Relaxed structures: ScInSi2O7

In ScInSi2O7, one Si atom in 6 was replaced by Ga or Sb. All runs used one cell of 33 atoms, in which the atoms and the lattice relaxed.

Ga substituting for Si in ScInSi2O7 (C2), 1 in 6, spin-polarized, relaxed in PBEsol:
33
Lattice="-5.4317 0.0131 -4.6415 -4.308 -4.3632 4.7213 -4.3117 4.3461 4.7018" pbc="T T T"
Ga -4.172 0.018 -2.869
O -5.919 -0.189 -2.257
Si -7.476 -0.01 -1.829
O -3.707 -0.017 -1.089
O -7.861 -1.337 -0.967
O -7.689 1.374 -1.017
In -6.5 -2.644 0.018
Sc -6.501 2.688 -0.009
O -8.319 2.808 0.928
O -8.426 -2.771 0.981
O -5.151 -1.326 1.065
O -5.229 1.389 1.063
O -2.756 -0.028 1.338
O -9.394 -0.014 1.409
Si -5.492 0.028 1.948
O -7.037 -0.015 2.408
Si -8.598 0.005 2.842
O -11.23 -0.022 3.444
O -4.666 0.015 3.366
O -5.573 -2.992 3.725
O -5.697 3.011 3.732
O -8.889 -1.327 3.77
O -8.839 1.361 3.76
Sc -4.308 -1.614 4.706
In -4.342 1.646 4.709
In -7.564 -2.655 4.789
Sc -7.583 2.675 4.778
O -6.223 -1.344 5.718
O -6.324 1.35 5.744
O -10.577 -0.016 6.156
Si -6.559 -0.016 6.634
O -8.147 -0.096 7.001
Si -9.672 -0.015 7.543

Sb substituting for Si in ScInSi2O7 (C2), 1 in 6, spin-polarized, relaxed in PBEsol:
33
Lattice="-5.525 0.0464 -4.564 -4.4296 -4.4693 4.7323 -4.3878 4.2814 4.5973" pbc="T T T"
Sb -4.322 -0.033 -2.966
O -6.094 -1.062 -2.564
Si -7.405 -0.222 -1.968
O -6.867 1.172 -1.395
O -3.866 0.011 -1.085
O -8.031 -1.266 -0.877
Sc -6.446 2.611 -0.179
In -6.65 -2.599 0.083
O -8.331 2.511 0.66
O -8.554 -2.595 1.147
O -5.26 1.455 1.105
O -5.322 -1.279 1.152
O -2.907 -0.034 1.355
O -9.616 -0.024 1.495
Si -5.601 0.12 1.997
O -7.174 0.129 2.404
Si -8.716 -0.009 2.864
O -4.813 0.098 3.445
O -11.564 -0.079 3.492
O -5.937 2.941 3.712
O -5.661 -3.107 3.817
O -8.95 -1.333 3.805
O -9.084 1.322 3.772
Sc -4.434 -1.567 4.655
Sc -7.847 2.667 4.726
In -7.705 -2.773 4.84
In -4.741 1.654 4.944
O -6.377 -1.397 5.678
O -6.745 1.227 5.751
O -10.872 -0.137 6.143
Si -6.861 -0.152 6.635
O -8.425 -0.416 7.011
Si -9.949 -0.216 7.542
